Relaxed structures: GaAl3P4

In GaAl3P4, a fraction x of the Ga atoms was replaced by B. Every composition used one cell of 16 atoms with 2 of these sites, and the atoms and the lattice relaxed.

GaBAl6P8 (P1), relaxed in PBEsol (VASP):
16
Lattice="6.5565 -3.7843 0.0091 6.5587 3.788 0.0097 -2.177 -0.0001 6.1671" pbc="T T T"
Al 4.92 -2.841 0.029
Al 4.919 0.955 0.033
P 7.219 -2.622 0.701
P 10.146 -0.939 0.686
P 7.216 0.745 0.709
P 3.832 -0.944 0.825
Al 10.347 -0.945 3.032
Al 7.111 -2.767 3.085
Ga 7.113 0.861 3.086
Al 3.863 -0.945 3.169
P 6.023 2.832 3.754
P 9.293 0.942 3.885
P 2.736 0.953 3.877
P 6.015 -0.949 4.147
B 6.017 -0.934 6.168
Al 6.024 2.845 6.153

GaBAl6P8 (P1), relaxed in LDA (GPAW):
16
Lattice="6.5199 -3.7628 0.0078 6.5222 3.7668 0.0086 -2.1659 0 6.1342" pbc="T T T"
Al 4.893 -2.826 0.031
Al 4.891 0.949 0.031
P 7.179 -2.607 0.698
P 10.089 -0.935 0.681
P 7.176 0.74 0.693
P 3.811 -0.939 0.82
Al 10.288 -0.939 3.013
Al 7.072 -2.75 3.066
Ga 7.072 0.857 3.067
Al 3.842 -0.938 3.15
P 5.984 2.825 3.735
P 2.72 0.948 3.856
P 9.251 0.938 3.867
P 5.977 -0.951 4.127
Al -0.533 -0.937 6.11
B 5.982 -0.932 6.134

BAl3P4 (Cc), relaxed in r2SCAN (VASP):
{"group": "Cc", "cell": {"a": 12.879, "b": 7.449, "c": 6.372, "beta": 109.01}, "sites": [["Al", "4a", 0.121, 0.3722, 0.4849], ["Al", "4a", 0.1278, 0.1261, 0.0066], ["Al", "4a", 0.3753, 0.3695, 0.0043], ["B", "4a", 0.3739, 0.1134, 0.5006], ["P", "4a", 0.186, 0.3753, 0.8665], ["P", "4a", 0.2067, 0.1221, 0.3884], ["P", "4a", 0.426, 0.1022, 0.8457], ["P", "4a", 0.4333, 0.3465, 0.403]]}

BAl3P4 (Cc), relaxed in PBEsol (VASP):
{"group": "Cc", "cell": {"a": 12.864, "b": 7.437, "c": 6.35, "beta": 108.93}, "sites": [["Al", "4a", 0.1204, 0.371, 0.4825], ["Al", "4a", 0.1274, 0.1263, 0.006], ["Al", "4a", 0.3757, 0.3692, 0.0055], ["B", "4a", 0.3741, 0.112, 0.5016], ["P", "4a", 0.1861, 0.3756, 0.8652], ["P", "4a", 0.208, 0.1213, 0.3887], ["P", "4a", 0.4253, 0.1007, 0.8447], ["P", "4a", 0.433, 0.3442, 0.4059]]}

BAl3P4 (Cc), relaxed in LDA (GPAW):
{"group": "Cc", "cell": {"a": 12.784, "b": 7.39, "c": 6.309, "beta": 108.93}, "sites": [["Al", "4a", 0.1204, 0.371, 0.4824], ["Al", "4a", 0.1274, 0.1263, 0.006], ["Al", "4a", 0.3757, 0.3692, 0.0055], ["B", "4a", 0.3741, 0.1119, 0.5016], ["P", "4a", 0.1861, 0.3757, 0.8653], ["P", "4a", 0.208, 0.1213, 0.3887], ["P", "4a", 0.4253, 0.1007, 0.8447], ["P", "4a", 0.4329, 0.3441, 0.4059]]}
